Relaxed structures: InGaP2

Films of InGaP2 with (11-20) faces were cut to different thicknesses. Each has the bulk's composition, and bare surfaces. Indices refer to the conventional cell of the ordered crystal (R-3m). The in-plane lattice was held at the bulk's, and all atoms relaxed.

InGaP2 (R-3m), relaxed in PBE (Quantum ESPRESSO):
{"group": "R-3m", "cell": {"a": 3.785, "c": 18.572}, "sites": [["Ga", "3b", 0, 0, 0.5], ["In", "3a", 0, 0, 0], ["P", "6c", 0, 0, 0.2421]]}

The (11-20) surface of InGaP2 (R-3m), 3.8 Å film, relaxed in PBE (Quantum ESPRESSO):
8
Lattice="6.5639 0.011 0 -2.1934 6.1788 0 0 0 14.8942" pbc="T T F"
P 1.24 1.472 6.371
P 3.13 4.718 6.371
In -1.097 3.089 6.845
Ga 3.282 0.005 7.129
Ga 2.185 3.095 7.765
In 0 0 8.049
P 4.227 1.629 8.523
P 0.144 4.561 8.523

The (11-20) surface of InGaP2 (R-3m), 5.7 Å film, relaxed in PBE (Quantum ESPRESSO):
12
Lattice="6.5639 0.011 0 -2.1934 6.1788 0 0 0 16.7885" pbc="T T F"
In -1.097 3.089 6.36
P 1.366 1.552 6.534
P 3.005 4.638 6.534
Ga 3.282 0.005 6.825
In 0 0 8.394
P 4.301 1.64 8.394
Ga 2.185 3.095 8.394
P 0.069 4.549 8.394
Ga 3.282 0.005 9.964
P 1.366 1.552 10.255
P 3.005 4.638 10.255
In -1.097 3.089 10.428

The (11-20) surface of InGaP2 (R-3m), 7.6 Å film, relaxed in PBE (Quantum ESPRESSO):
16
Lattice="6.5639 0.011 0 -2.1934 6.1788 0 0 0 18.6827" pbc="T T F"
P 1.266 1.337 6.301
P 3.105 4.852 6.301
In -1.097 3.089 6.524
Ga 3.282 0.005 6.934
Ga 2.185 3.095 7.594
In 0 0 8.195
P 4.133 1.785 8.35
P 0.238 4.405 8.35
P 1.334 1.316 10.333
P 3.036 4.874 10.333
In -1.097 3.089 10.488
Ga 3.282 0.005 11.089
Ga 2.185 3.095 11.749
In 0 0 12.158
P 4.202 1.763 12.382
P 0.169 4.427 12.382
